Relaxed structures: Ti3Co5Al4

In Ti3Co5Al4, every Co atom was replaced by Ni, Ru or Rh. Each began in the structure of Ti3Co5Al4, and the atoms and the lattice relaxed within its symmetry.

Ti3Rh5Al4 (Pmm2), held on the lattice of Ti3Co5Al4, relaxed in PBEsol:
{"group": "Pmm2", "cell": {"a": 2.859, "b": 4.07, "c": 13.073}, "sites": [["Al", "1b", 0, 0.5, 0.4968], ["Al", "1b", 0, 0.5, 0.8283], ["Al", "1c", 0.5, 0, 0.1803], ["Al", "1d", 0.5, 0.5, 0.3109], ["Rh", "1b", 0, 0.5, 0.155], ["Rh", "1c", 0.5, 0, 0.5171], ["Rh", "1c", 0.5, 0, 0.8341], ["Rh", "1d", 0.5, 0.5, 0.6709], ["Rh", "1d", 0.5, 0.5, 0.9812], ["Ti", "1a", 0, 0, 0.0037], ["Ti", "1a", 0, 0, 0.3502], ["Ti", "1a", 0, 0, 0.6717]]}
